Orthorhombic SrYMg4Ir2 from first principles

SrYMg4Ir2 was built from SrCaMg4Pt2 (Amm2) by replacing Ca by Y, then replacing Pt by Ir.

Our DFT code relaxed the cell in r2SCAN, with our DFT code's soft PAW datasets, plane waves to 500 eV, Gaussian smearing of 0.1 eV. A copy was also relaxed with the hybrid HSE06 (our DFT code), PBEsol (our DFT code) and the machine-learned potential MACE-MPA-0.

Computing times, on virtual CPUs of a shared AMD EPYC server
Method | k-points | One run
r2SCAN (our DFT code) | 5×9×9 | 2 min on 1 CPU
r2SCAN (VASP) | 5×9×9 | not given
PBEsol (our DFT code) | 5×9×9 | 93 s on 1 CPU
mBEEF (VASP) | 5×9×9 | not given
r2SCAN (our DFT code, second run) | 5×9×9 | 92 s on 1 CPU
HSE06 (our DFT code) | 4×7×7 | 89 s on 6 CPUs
MACE-MPA-0 | n/a | under 1 s on 1 CPU
One run is the wall time to compute the 8-atom cell from scratch, at fixed geometry with those k-points, plus any analysis of its bands, orbitals and charges, which differs between methods.

HSE06 tends to make a metal's bands too wide and its moments too large, so a GGA is often nearer to measurement. The density of states is a broadened average over interpolated bands, and can be 20% or more from the value at the Fermi level itself.

Formation energy (eV/atom): r2SCAN gives −0.391, HSE06 gives −0.395, PBEsol gives −0.321, MACE-MPA-0 gives −0.373
Volume per atom (Å³): r2SCAN gives 22.53, HSE06 gives 22.60, PBEsol gives 22.00, MACE-MPA-0 gives 22.90
Bulk modulus (GPa): MACE-MPA-0 gives 57
Density of states at E_F (states/eV per atom): r2SCAN gives 0.52, HSE06 gives 0.45, PBEsol gives 0.55

It has no band gap in r2SCAN. It has none in HSE06 either.

At 0 K, MACE-MPA-0 finds no imaginary vibration in a supercell of 64 atoms.

{"space_group": "Amm2 (No. 38)", "abc_angstrom": [8.21, 4.22, 10.406], "angles": [90, 90, 90], "sites": [["Mg", "4c", 0.1916, 0, 0.2803], ["Mg", "4c", 0.3127, 0, 0.6068], ["Y", "2b", 0.5, 0, 0.8843], ["Sr", "2a", 0, 0, 0.9984], ["Ir", "2a", 0, 0, 0.7121], ["Ir", "2b", 0.5, 0, 0.1838]]}